Relaxed structures: In2Ga2Se3Te

Shear strain was applied to In2Ga2Se3Te between [010] and [001]. The strain is the decrease of the right angle between them, in hundredths of a radian. Indices refer to the conventional cell of the ordered crystal (Fmm2). On the tetragonal axes of the simpler crystal in which Se and Te aren't told apart, [001] is of the type <110> and [010] is of the type <110>. Only the atoms relaxed in the strained cells.

In2Ga2Se3Te (Fmm2), +1.8% shear strain between [010] and [001], relaxed in PBEsol (GPAW):
{"group": "Cm", "cell": {"a": 11.258, "b": 6.373, "c": 7.942, "beta": 134.09}, "sites": [["Ga", "4b", 0.004, 0.2443, 0], ["In", "4b", 0.0003, 0.2506, 0.5005], ["Se", "2a", 0.1669, 0.5, 0.0008], ["Se", "2a", 0.1679, 0, 0.3325], ["Se", "2a", 0.3378, 0.5, 0.6674], ["Te", "2a", 0.3188, 0, 0.9982]]}

In2Ga2Se3Te (Fmm2), +3.6% shear strain between [010] and [001], relaxed in PBEsol (GPAW):
{"group": "Cm", "cell": {"a": 11.259, "b": 6.373, "c": 7.87, "beta": 133.57}, "sites": [["Ga", "4b", 0.0041, 0.2444, 0.0001], ["In", "4b", 0.0002, 0.2556, 0.501], ["Se", "2a", 0.1641, 0, 0.3325], ["Se", "2a", 0.1705, 0.5, 0.0081], ["Se", "2a", 0.3415, 0.5, 0.667], ["Te", "2a", 0.3151, 0, 0.9902]]}

In2Ga2Se3Te (Fmm2), +5.4% shear strain between [010] and [001], relaxed in PBEsol (GPAW):
{"group": "Cm", "cell": {"a": 11.261, "b": 6.373, "c": 7.798, "beta": 133.05}, "sites": [["Ga", "4b", 0.004, 0.2444, 0], ["In", "4b", 0.0007, 0.2558, 0.5017], ["Se", "2a", 0.1631, 0, 0.3325], ["Se", "2a", 0.1704, 0.5, 0.0082], ["Se", "2a", 0.3423, 0.5, 0.6668], ["Te", "2a", 0.3147, 0, 0.9892]]}
